Relaxed structures: W3Mo3Al2

Films of W3Mo3Al2 with (10-10) faces were cut to different thicknesses. Each has the bulk's composition, and bare surfaces. Indices refer to the conventional cell of the ordered crystal (R32). On the cubic axes of the simpler crystal in which Mo and W aren't told apart, (10-10) is of the type {211}. The in-plane lattice was held at the bulk's, and all atoms relaxed.

The (10-10) surface of W3Mo3Al2 (R32), 4.0 Å film, relaxed in r2SCAN:
16
Lattice="7.0119 0 0 0 8.5867 0 0 0 16.0448" pbc="T T F"
Al 3.624 0.935 6.69
Al 3.373 5.194 6.706
Mo 5.909 4.217 6.864
W 1.108 8.567 6.947
Mo 5.322 7.286 7.109
W 1.722 2.975 7.199
Mo 6.222 1.365 7.736
W 0.766 5.634 7.703
W 4.272 2.953 8.342
Mo 2.716 7.221 8.309
W 5.228 5.612 8.846
Mo 1.816 1.301 8.935
W 4.614 0.02 9.098
Mo 2.403 4.37 9.181
Al 6.879 3.392 9.339
Al 0.118 7.652 9.355

The (10-10) surface of W3Mo3Al2 (R32), 4.0 Å film, relaxed in PBEsol:
16
Lattice="6.9809 0 0 0 8.5486 0 0 0 16.0448" pbc="T T F"
Al 3.614 0.926 6.681
Al 3.363 5.163 6.687
Mo 5.889 4.17 6.893
W 1.092 8.52 6.951
Mo 5.346 7.255 7.114
W 1.666 2.953 7.201
W 0.746 5.616 7.69
Mo 6.207 1.36 7.755
Mo 2.717 7.188 8.29
W 4.236 2.933 8.355
W 5.157 5.596 8.844
Mo 1.856 1.294 8.931
W 4.583 0.029 9.094
Mo 2.399 4.378 9.151
Al 6.853 3.385 9.357
Al 0.124 7.622 9.364

The (10-10) surface of W3Mo3Al2 (R32), 6.0 Å film, relaxed in r2SCAN:
24
Lattice="7.0119 0 0 0 8.5867 0 0 0 18.0601" pbc="T T F"
Mo 5.938 4.187 6.72
W 1.086 8.559 6.733
Al 3.643 0.765 6.954
W 1.643 2.885 7.031
Al 3.366 5.079 6.961
Mo 5.451 7.184 6.994
Mo 6.281 1.375 7.596
W 0.703 5.678 7.605
W 4.377 2.931 8.447
Mo 2.594 7.216 8.466
Mo 1.833 1.431 9.03
Al 6.999 3.562 9.028
W 5.161 5.724 9.03
Al 6.999 7.887 9.032
Mo 2.594 4.233 9.594
W 4.377 8.518 9.613
Mo 6.281 1.487 10.465
W 0.703 5.771 10.455
W 1.643 8.563 11.029
Al 3.643 2.097 11.106
Mo 5.451 4.265 11.066
Al 3.366 6.37 11.099
W 1.086 2.89 11.327
Mo 5.938 7.262 11.34

The (10-10) surface of W3Mo3Al2 (R32), 6.0 Å film, relaxed in PBEsol:
24
Lattice="6.9809 0 0 0 8.5486 0 0 0 18.0601" pbc="T T F"
Mo 5.92 4.169 6.736
W 1.073 8.514 6.744
Al 3.622 0.771 6.943
W 1.629 2.877 7.04
Al 3.357 5.055 6.959
Mo 5.406 7.169 7.021
Mo 6.247 1.371 7.605
W 0.711 5.653 7.612
W 4.361 2.913 8.46
Mo 2.59 7.182 8.46
Mo 1.832 1.425 9.03
Al 6.973 3.546 9.028
W 5.14 5.699 9.03
Al 6.973 7.853 9.032
Mo 2.59 4.216 9.6
W 4.361 8.485 9.6
W 0.711 5.745 10.448
Mo 6.247 1.479 10.455
Mo 5.406 4.229 11.039
W 1.629 8.521 11.02
Al 3.622 2.078 11.117
Al 3.357 6.343 11.101
W 1.073 2.884 11.317
Mo 5.92 7.229 11.324

The (10-10) surface of W3Mo3Al2 (R32), 8.1 Å film, relaxed in r2SCAN:
32
Lattice="7.0119 0 0 0 8.5867 0 0 0 20.0754" pbc="T T F"
Mo 5.951 4.189 6.746
W 1.065 8.512 6.77
Al 3.625 0.795 6.905
Al 3.393 5.115 6.91
Mo 5.464 7.227 6.998
W 1.65 2.927 7.065
Mo 6.269 1.347 7.591
W 0.744 5.626 7.612
W 4.424 2.909 8.444
Mo 2.546 7.201 8.479
W 5.232 5.722 8.945
Mo 1.776 1.416 8.972
Al 0.007 3.522 9.131
Al 6.971 7.847 9.137
Mo 2.633 4.294 9.531
W 4.344 0.011 9.55
Mo 6.139 1.43 10.545
W 0.838 5.714 10.525
Al 3.513 2.202 10.944
Al 3.465 6.464 10.938
W 1.726 0.003 11.131
Mo 5.282 4.308 11.103
W 0.918 2.815 11.631
Mo 6.051 7.11 11.596
W 4.25 0.098 12.464
Mo 2.763 4.377 12.484
W 5.156 2.798 13.01
Mo 1.959 7.084 13.078
Al 6.899 0.609 13.165
Al 0.119 4.929 13.17
Mo 2.445 1.536 13.33
W 4.571 5.799 13.305

The (10-10) surface of W3Mo3Al2 (R32), 8.1 Å film, relaxed in PBEsol:
32
Lattice="6.9809 0 0 0 8.5486 0 0 0 20.0754" pbc="T T F"
Mo 5.943 4.157 6.758
W 1.047 8.469 6.781
Al 3.605 0.793 6.908
Al 3.387 5.089 6.918
Mo 5.44 7.197 7.018
W 1.626 2.912 7.072
Mo 6.24 1.342 7.603
W 0.738 5.606 7.62
W 4.409 2.892 8.458
Mo 2.532 7.168 8.484
Mo 1.774 1.416 8.984
W 5.204 5.699 8.958
Al 0.009 3.508 9.137
Al 6.942 7.817 9.144
W 4.328 0.008 9.546
Mo 2.622 4.274 9.53
Mo 6.112 1.425 10.545
W 0.837 5.691 10.53
Al 3.499 2.191 10.939
Al 3.452 6.431 10.932
W 1.714 0 11.118
Mo 5.264 4.283 11.092
W 0.919 2.807 11.617
Mo 6.023 7.08 11.591
W 4.229 0.093 12.455
Mo 2.75 4.357 12.472
W 5.116 2.787 13.004
Mo 1.95 7.05 13.057
Al 6.878 0.61 13.158
Al 0.114 4.906 13.168
Mo 2.453 1.542 13.318
W 4.538 5.778 13.295

The (10-10) surface of W3Mo3Al2 (R32), 10.1 Å film, relaxed in r2SCAN:
40
Lattice="7.0119 0 0 0 8.5867 0 0 0 22.0907" pbc="T T F"
Mo 5.976 4.153 6.707
W 1.048 8.501 6.731
Al 3.618 0.762 6.936
Al 3.407 5.08 6.939
W 1.6 2.921 7.03
Mo 5.529 7.221 6.955
Mo 6.28 1.349 7.586
W 0.724 5.64 7.588
W 4.409 2.89 8.466
Mo 2.564 7.183 8.493
Mo 1.786 1.454 8.984
W 5.219 5.75 8.964
Al 7 3.549 9.101
Al 6.992 7.869 9.106
Mo 2.644 4.278 9.528
W 4.341 8.574 9.546
Mo 6.113 1.437 10.53
W 0.871 5.723 10.507
W 1.787 0 11.045
Al 3.5 2.162 11.048
Mo 5.234 4.293 11.045
Al 3.5 6.425 11.043
W 0.871 2.864 11.584
Mo 6.113 7.149 11.561
W 4.341 0.012 12.545
Mo 2.644 4.309 12.563
Al 6.992 0.718 12.985
Al 7 5.037 12.99
W 5.219 2.837 13.127
Mo 1.786 7.133 13.107
Mo 2.564 1.404 13.597
W 4.409 5.696 13.625
W 0.724 2.947 14.502
Mo 6.28 7.238 14.504
Mo 5.529 1.366 15.135
W 1.6 5.665 15.061
Al 3.407 3.507 15.151
Al 3.618 7.825 15.155
W 1.048 0.085 15.36
Mo 5.976 4.433 15.384

The (10-10) surface of W3Mo3Al2 (R32), 10.1 Å film, relaxed in PBEsol:
40
Lattice="6.9809 0 0 0 8.5486 0 0 0 22.0907" pbc="T T F"
Mo 5.964 4.12 6.729
W 1.031 8.454 6.751
Al 3.595 0.764 6.937
Al 3.4 5.053 6.946
W 1.586 2.913 7.046
Mo 5.482 7.205 6.993
Mo 6.247 1.347 7.598
W 0.725 5.618 7.6
W 4.394 2.867 8.488
Mo 2.553 7.144 8.5
Mo 1.782 1.446 8.991
W 5.196 5.722 8.974
Al 6.976 3.532 9.113
Al 6.962 7.838 9.118
Mo 2.638 4.261 9.533
W 4.323 8.536 9.548
Mo 6.084 1.433 10.531
W 0.871 5.699 10.508
W 1.779 0 11.045
Mo 5.214 4.274 11.045
Al 3.485 6.395 11.041
Al 3.485 2.154 11.05
W 0.871 2.85 11.583
Mo 6.084 7.116 11.559
W 4.323 0.012 12.543
Mo 2.638 4.287 12.558
Al 6.962 0.711 12.972
Al 6.976 5.016 12.978
W 5.196 2.827 13.117
Mo 1.782 7.102 13.099
Mo 2.553 1.405 13.591
W 4.394 5.681 13.603
W 0.725 2.931 14.491
Mo 6.247 7.202 14.492
W 1.586 5.636 15.045
Mo 5.482 1.344 15.097
Al 3.4 3.496 15.144
Al 3.595 7.785 15.153
W 1.031 0.095 15.34
Mo 5.964 4.429 15.362
